Relaxed structures: BiSb3S3Te3

In a sheet of BiSb3S3Te3, one Bi atom in 4 was replaced by Mg, Ge or Sn. All runs used one cell of 40 atoms, in which the atoms and the in-plane lattice relaxed.

A sheet of BiSb3S3Te3, relaxed in PBEsol:
40
Lattice="8.1813 7.069 0 -8.1813 7.069 0 0 0 20.4948" pbc="T T F"
Te -4.091 4.769 6.516
Te 0 4.769 6.516
Te 4.091 4.769 6.516
Te 0 11.838 6.516
S -6.136 8.302 7.221
S -2.045 8.302 7.221
S 2.045 8.302 7.221
S 6.136 8.302 7.221
Sb -6.136 5.952 8.213
Sb -2.045 5.952 8.213
Sb 2.045 5.952 8.213
Sb 6.136 5.952 8.213
Sb 0 2.391 8.633
Sb -4.091 9.46 8.633
Sb 0 9.46 8.633
Sb 4.091 9.46 8.633
S -2.045 3.48 10.327
S 2.045 3.48 10.327
Te -4.091 7.032 10.349
Te 0 7.032 10.349
Te 4.091 7.032 10.349
S -2.045 10.549 10.327
S 2.045 10.549 10.327
Te 0 14.101 10.349
Sb -4.091 4.519 12.255
Sb 0 4.519 12.255
Sb 4.091 4.519 12.255
Bi -6.136 8.36 12.267
Bi -2.045 8.36 12.267
Bi 2.045 8.36 12.267
Bi 6.136 8.36 12.267
Sb 0 11.588 12.255
S 0 2.453 13.738
S -4.091 9.522 13.738
S 0 9.522 13.738
S 4.091 9.522 13.738
Te -6.136 5.759 13.944
Te -2.045 5.759 13.944
Te 2.045 5.759 13.944
Te 6.136 5.759 13.944

A sheet of BiSb3S3Te3, relaxed in r2SCAN (doubtful: this method may have relaxed the cell to another structure than the given one):
40
Lattice="8.2409 7.2921 0 -8.2409 7.2921 0 0 0 20.4948" pbc="T T F"
Te -4.12 5.248 6.118
Te 0 5.248 6.118
Te 4.12 5.248 6.118
Te 0 12.54 6.118
S -6.181 8.59 7.259
S -2.06 8.59 7.259
S 2.06 8.59 7.259
S 6.181 8.59 7.259
Sb -6.181 6.162 7.85
Sb -2.06 6.162 7.85
Sb 2.06 6.162 7.85
Sb 6.181 6.162 7.85
Sb 0 2.35 8.785
Sb -4.12 9.642 8.785
Sb 0 9.642 8.785
Sb 4.12 9.642 8.785
Te -4.12 7.253 10.346
Te 0 7.253 10.346
Te 4.12 7.253 10.346
Te 0 14.545 10.346
S -2.06 3.397 10.473
S 2.06 3.397 10.473
S -2.06 10.689 10.473
S 2.06 10.689 10.473
Bi -6.181 8.606 12.262
Bi -2.06 8.606 12.262
Bi 2.06 8.606 12.262
Bi 6.181 8.606 12.262
Sb -4.12 4.644 12.494
Sb 0 4.644 12.494
Sb 4.12 4.644 12.494
Sb 0 11.936 12.494
S 0 2.535 13.774
S -4.12 9.827 13.774
S 0 9.827 13.774
S 4.12 9.827 13.774
Te -6.181 5.907 14.101
Te -2.06 5.907 14.101
Te 2.06 5.907 14.101
Te 6.181 5.907 14.101

Mg substituting for Bi in a sheet of BiSb3S3Te3, 1 in 4, spin-polarized, relaxed in PBEsol:
40
Lattice="8.1173 7.0443 0 -8.1173 7.0443 0 0 0 20.4948" pbc="T T F"
Te -4.062 4.734 6.539
Te 0.003 11.779 6.539
Te -0.054 4.768 6.559
Te 4.112 4.768 6.559
S -2.089 8.24 7.214
S 2.029 8.213 7.192
S 6.148 8.24 7.214
S -6.088 8.26 7.178
Sb 2.029 5.926 8.229
Sb -6.088 5.952 8.207
Sb -2.08 5.92 8.325
Sb 6.138 5.92 8.325
Sb -0.066 2.349 8.584
Sb -3.993 9.393 8.584
Sb 0.028 9.439 8.642
Sb 4.031 9.439 8.642
S 2.029 10.505 10.239
S -2.04 3.47 10.255
Te 0.004 7.007 10.346
Te 4.055 7.007 10.346
S -2.019 10.514 10.255
Te -8.032 7.047 10.389
Te -4.144 7.047 10.389
S 2.029 3.382 10.519
Sb 0.068 4.438 12.184
Sb 3.99 4.438 12.184
Sb -4.061 4.567 12.318
Bi -2.085 8.321 12.293
Bi 6.144 8.321 12.293
Bi 2.029 8.352 12.308
Mg -6.088 8.451 12.253
Sb 0.002 11.611 12.318
S 0.137 2.374 13.614
S -4.196 9.418 13.614
S -0.009 9.502 13.754
S 4.068 9.502 13.754
Te 2.029 5.739 13.917
Te -6.088 5.897 13.863
Te -2.022 5.761 13.955
Te 6.081 5.761 13.955

Mg substituting for Bi in a sheet of BiSb3S3Te3, 1 in 4, spin-polarized, relaxed in r2SCAN (doubtful: this method may have relaxed the cell to another structure than the given one):
40
Lattice="8.2396 7.1928 0 -8.2396 7.1928 0 0 0 20.4948" pbc="T T F"
Te -4.141 4.877 6.442
Te -0.082 5.052 6.364
Te 4.201 5.052 6.364
Te 0.021 12.069 6.442
S 2.06 8.386 7.141
S -6.18 8.404 7.153
S -2.208 8.384 7.154
S 6.328 8.384 7.154
Sb -6.18 6.126 8.036
Sb 2.06 6.077 8.005
Sb -2.115 6.05 8.128
Sb 6.235 6.05 8.128
Sb -0.171 2.31 8.604
Sb -3.949 9.503 8.604
Sb 0.087 9.588 8.704
Sb 4.033 9.588 8.704
S -2.094 3.411 10.229
S -2.026 10.604 10.229
S 2.06 10.597 10.178
Te 0.005 7.146 10.333
Te 4.115 7.146 10.333
Te -8.151 7.246 10.394
Te -4.209 7.246 10.394
S 2.06 3.465 10.779
Sb 0.129 4.479 12.288
Sb 3.991 4.479 12.288
Bi -2.112 8.471 12.269
Bi 2.06 8.498 12.283
Bi 6.232 8.471 12.269
Mg -6.18 8.633 12.357
Sb -4.104 4.703 12.548
Sb -0.016 11.896 12.548
S 0.105 2.423 13.663
S -4.225 9.616 13.663
S 0.022 9.73 13.771
S 4.098 9.73 13.771
Te 2.06 5.881 13.976
Te -6.18 6.036 14.009
Te -2.079 5.952 14.075
Te 6.199 5.952 14.075

Ge substituting for Bi in a sheet of BiSb3S3Te3, 1 in 4, relaxed in PBEsol:
40
Lattice="8.0988 7.0393 0 -8.0988 7.0393 0 0 0 20.4948" pbc="T T F"
Te -3.979 4.742 6.493
Te -0.071 11.782 6.493
Te -0.013 4.749 6.585
Te 4.062 4.749 6.585
S -6.074 8.24 7.151
S -1.957 8.237 7.229
S 6.007 8.237 7.229
S 2.025 8.285 7.229
Sb -6.074 5.905 8.134
Sb -2.064 5.942 8.344
Sb 2.025 5.919 8.275
Sb 6.113 5.942 8.344
Sb 0.047 2.412 8.628
Sb -0.031 9.403 8.596
Sb 4.08 9.403 8.596
Sb -4.096 9.451 8.628
S 2.025 3.491 10.191
S -1.968 3.462 10.321
S -2.082 10.501 10.321
Te -7.99 7.041 10.361
Te -4.158 7.041 10.361
Te -0.001 7.014 10.391
Te 4.05 7.014 10.391
S 2.025 10.52 10.441
Sb -4.061 4.525 12.194
Sb 0.052 4.467 12.246
Sb 3.998 4.467 12.246
Sb 0.011 11.565 12.194
Ge -6.074 8.304 12.296
Bi -2.088 8.293 12.28
Bi 6.138 8.293 12.28
Bi 2.025 8.367 12.352
S 0.232 2.33 13.641
S -4.282 9.369 13.641
S -0.029 9.53 13.739
S 4.079 9.53 13.739
Te -6.074 5.923 13.823
Te -1.981 5.698 13.937
Te 6.031 5.698 13.937
Te 2.025 5.729 13.983

Ge substituting for Bi in a sheet of BiSb3S3Te3, 1 in 4, relaxed in r2SCAN (doubtful: this method may have relaxed the cell to another structure than the given one):
40
Lattice="8.2065 7.2104 0 -8.2065 7.2104 0 0 0 20.4948" pbc="T T F"
Te -4.032 5.19 6.166
Te -0.071 12.401 6.166
Te 0.014 4.911 6.442
Te 4.089 4.911 6.442
S -1.837 8.413 7.15
S 5.94 8.413 7.15
S -6.155 8.512 7.115
S 2.052 8.465 7.24
Sb -6.155 6.114 7.82
Sb -2.094 6.1 8.054
Sb 2.052 6.095 8.073
Sb 6.197 6.1 8.054
Sb 0.135 2.449 8.715
Sb -0.099 9.473 8.651
Sb 4.202 9.473 8.651
Sb -4.238 9.659 8.715
S 2.052 3.506 10.069
Te -8.088 7.219 10.342
Te -4.222 7.219 10.342
S -1.977 3.399 10.412
Te -0.001 7.188 10.381
Te 4.104 7.188 10.381
S -2.126 10.609 10.412
S 2.052 10.701 10.735
Bi -2.138 8.489 12.206
Bi 6.241 8.489 12.206
Sb -4.116 4.603 12.305
Ge -6.155 8.434 12.332
Sb 0.013 11.813 12.305
Bi 2.052 8.596 12.404
Sb 0.072 4.595 12.597
Sb 4.032 4.595 12.597
S 0.221 2.365 13.695
S -4.324 9.575 13.695
S -0.027 9.789 13.752
S 4.13 9.789 13.752
Te -6.155 6.084 13.888
Te -2.001 5.835 14.079
Te 6.104 5.835 14.079
Te 2.052 5.823 14.275

Sn substituting for Bi in a sheet of BiSb3S3Te3, 1 in 4, spin-polarized, relaxed in PBEsol:
40
Lattice="8.1482 7.056 0 -8.1482 7.056 0 0 0 20.4948" pbc="T T F"
Te -4.025 4.762 6.503
Te -0.05 11.818 6.503
Te 0.006 4.744 6.55
Te 4.068 4.744 6.55
S -6.111 8.268 7.181
S -1.983 8.278 7.229
S 2.037 8.323 7.208
S 6.057 8.278 7.229
Sb -6.111 5.93 8.168
Sb 2.037 5.975 8.209
Sb -2.046 5.947 8.285
Sb 6.12 5.947 8.285
Sb 0.036 2.41 8.642
Sb -0.041 9.439 8.607
Sb 4.115 9.439 8.607
Sb -4.11 9.466 8.642
S -1.996 3.479 10.307
S 2.037 3.459 10.264
Te -4.107 7.023 10.343
S -2.078 10.535 10.307
Te 0.033 14.079 10.343
Te 0.009 7.029 10.372
Te 4.065 7.029 10.372
S 2.037 10.54 10.437
Sb -4.091 4.512 12.218
Sn -6.111 8.343 12.237
Sb 0.017 11.568 12.218
Sb 0.02 4.508 12.268
Sb 4.054 4.508 12.268
Bi -2.055 8.324 12.273
Bi 6.13 8.324 12.273
Bi 2.037 8.368 12.321
S 0.119 2.394 13.687
S -4.193 9.45 13.687
S -0.024 9.519 13.747
S 4.098 9.519 13.747
Te -2.01 5.734 13.948
Te 6.084 5.734 13.948
Te -6.111 5.81 13.886
Te 2.037 5.737 13.979

Sn substituting for Bi in a sheet of BiSb3S3Te3, 1 in 4, spin-polarized, relaxed in r2SCAN (doubtful: this method may have relaxed the cell to another structure than the given one):
40
Lattice="8.2391 7.2389 0 -8.2391 7.2389 0 0 0 20.4948" pbc="T T F"
Te -4.065 5.276 6.101
Te -0.054 12.515 6.101
Te 0.024 4.982 6.308
Te 4.096 4.982 6.308
S -6.179 8.546 7.177
S -1.859 8.482 7.159
S 2.06 8.494 7.234
S 5.979 8.482 7.159
Sb -6.179 6.128 7.813
Sb -2.063 6.109 7.937
Sb 6.182 6.109 7.937
Sb 2.06 6.111 7.96
Sb -0.111 9.505 8.671
Sb 4.231 9.505 8.671
Sb 0.123 2.421 8.767
Sb -4.242 9.66 8.767
S 2.06 3.4 10.215
Te -8.205 7.213 10.319
Te -4.153 7.213 10.319
S -2.011 3.396 10.425
Te 0.013 7.218 10.377
Te 4.107 7.218 10.377
S -2.109 10.634 10.425
S 2.06 10.748 10.768
Bi -2.091 8.533 12.221
Bi 6.21 8.533 12.221
Sn -6.179 8.49 12.271
Sb -4.147 4.604 12.355
Bi 2.06 8.605 12.376
Sb 0.027 11.842 12.355
Sb 0.039 4.651 12.627
Sb 4.08 4.651 12.627
S 0.141 2.432 13.735
S -4.261 9.671 13.735
S -0.033 9.798 13.766
S 4.153 9.798 13.766
Te -6.179 5.985 13.983
Te -2.023 5.88 14.117
Te 6.143 5.88 14.117
Te 2.06 5.853 14.281
